Relaxed structures: Y2NiZn

A uniaxial stress strained Y2NiZn along [001]. Positive strain is tensile. Indices refer to the conventional cell of the ordered crystal (P21/m). The atoms and the rest of the lattice relaxed, so that the only stress is the imposed one.

Y2NiZn (P21/m), relaxed in PBEsol (VASP):
{"group": "P2_1/m", "cell": {"a": 5.712, "b": 4.363, "c": 7.205, "beta": 112.4}, "sites": [["Ni", "2e", 0.1637, 0.75, 0.7908], ["Y", "2e", 0.1776, 0.75, 0.417], ["Y", "2e", 0.2813, 0.25, 0.0737], ["Zn", "2e", 0.3724, 0.25, 0.7085]]}

Y2NiZn (P21/m), -1.6% uniaxial strain along [001], relaxed in r2SCAN (VASP):
{"group": "P2_1/m", "cell": {"a": 5.843, "b": 4.419, "c": 7.189, "beta": 112.29}, "sites": [["Ni", "2e", 0.1631, 0.75, 0.7921], ["Y", "2e", 0.1744, 0.75, 0.4159], ["Y", "2e", 0.2851, 0.25, 0.0744], ["Zn", "2e", 0.3712, 0.25, 0.7052]]}

Y2NiZn (P21/m), -1.6% uniaxial strain along [001], relaxed in PBEsol (VASP):
{"group": "P2_1/m", "cell": {"a": 5.741, "b": 4.385, "c": 7.088, "beta": 112.16}, "sites": [["Ni", "2e", 0.1644, 0.75, 0.793], ["Y", "2e", 0.1741, 0.75, 0.4151], ["Y", "2e", 0.2837, 0.25, 0.0766], ["Zn", "2e", 0.3724, 0.25, 0.7054]]}

Y2NiZn (P21/m), -0.8% uniaxial strain along [001], relaxed in r2SCAN (VASP):
{"group": "P2_1/m", "cell": {"a": 5.831, "b": 4.406, "c": 7.248, "beta": 112.42}, "sites": [["Ni", "2e", 0.1626, 0.75, 0.7907], ["Y", "2e", 0.176, 0.75, 0.4165], ["Y", "2e", 0.2844, 0.25, 0.0729], ["Zn", "2e", 0.3706, 0.25, 0.706]]}

Y2NiZn (P21/m), -0.8% uniaxial strain along [001], relaxed in PBEsol (VASP):
{"group": "P2_1/m", "cell": {"a": 5.727, "b": 4.374, "c": 7.146, "beta": 112.26}, "sites": [["Ni", "2e", 0.164, 0.75, 0.7919], ["Y", "2e", 0.1759, 0.75, 0.416], ["Y", "2e", 0.2825, 0.25, 0.0752], ["Zn", "2e", 0.3723, 0.25, 0.7069]]}

Y2NiZn (P21/m), +0.8% uniaxial strain along [001], relaxed in r2SCAN (VASP):
{"group": "P2_1/m", "cell": {"a": 5.81, "b": 4.383, "c": 7.364, "beta": 112.75}, "sites": [["Ni", "2e", 0.162, 0.75, 0.7886], ["Y", "2e", 0.1794, 0.75, 0.418], ["Y", "2e", 0.2828, 0.25, 0.0704], ["Zn", "2e", 0.3696, 0.25, 0.7086]]}

Y2NiZn (P21/m), +0.8% uniaxial strain along [001], relaxed in PBEsol (VASP):
{"group": "P2_1/m", "cell": {"a": 5.697, "b": 4.354, "c": 7.261, "beta": 112.54}, "sites": [["Ni", "2e", 0.1634, 0.75, 0.7897], ["Y", "2e", 0.1793, 0.75, 0.4178], ["Y", "2e", 0.2804, 0.25, 0.0724], ["Zn", "2e", 0.3723, 0.25, 0.7099]]}

Y2NiZn (P21/m), +1.6% uniaxial strain along [001], relaxed in r2SCAN (VASP):
{"group": "P2_1/m", "cell": {"a": 5.792, "b": 4.376, "c": 7.423, "beta": 112.91}, "sites": [["Ni", "2e", 0.1621, 0.75, 0.7878], ["Y", "2e", 0.181, 0.75, 0.4188], ["Y", "2e", 0.2817, 0.25, 0.0691], ["Zn", "2e", 0.3699, 0.25, 0.7103]]}

Y2NiZn (P21/m), +1.6% uniaxial strain along [001], relaxed in PBEsol (VASP):
{"group": "P2_1/m", "cell": {"a": 5.678, "b": 4.347, "c": 7.319, "beta": 112.68}, "sites": [["Ni", "2e", 0.163, 0.75, 0.7887], ["Y", "2e", 0.1811, 0.75, 0.4187], ["Y", "2e", 0.2795, 0.25, 0.0711], ["Zn", "2e", 0.372, 0.25, 0.7112]]}

Y2NiZn (P21/m), +1.6% uniaxial strain along [001], other dimensions held, relaxed in r2SCAN (VASP):
{"group": "P2_1/m", "cell": {"a": 5.835, "b": 4.393, "c": 7.423, "beta": 112.89}, "sites": [["Ni", "2e", 0.163, 0.75, 0.7878], ["Y", "2e", 0.1796, 0.75, 0.4186], ["Y", "2e", 0.2826, 0.25, 0.0693], ["Zn", "2e", 0.3698, 0.25, 0.7097]]}

Y2NiZn (P21/m), +1.6% uniaxial strain along [001], other dimensions held, relaxed in PBEsol (VASP):
{"group": "P2_1/m", "cell": {"a": 5.727, "b": 4.363, "c": 7.319, "beta": 112.72}, "sites": [["Ni", "2e", 0.1635, 0.75, 0.7887], ["Y", "2e", 0.1794, 0.75, 0.4181], ["Y", "2e", 0.2807, 0.25, 0.0713], ["Zn", "2e", 0.3719, 0.25, 0.7104]]}
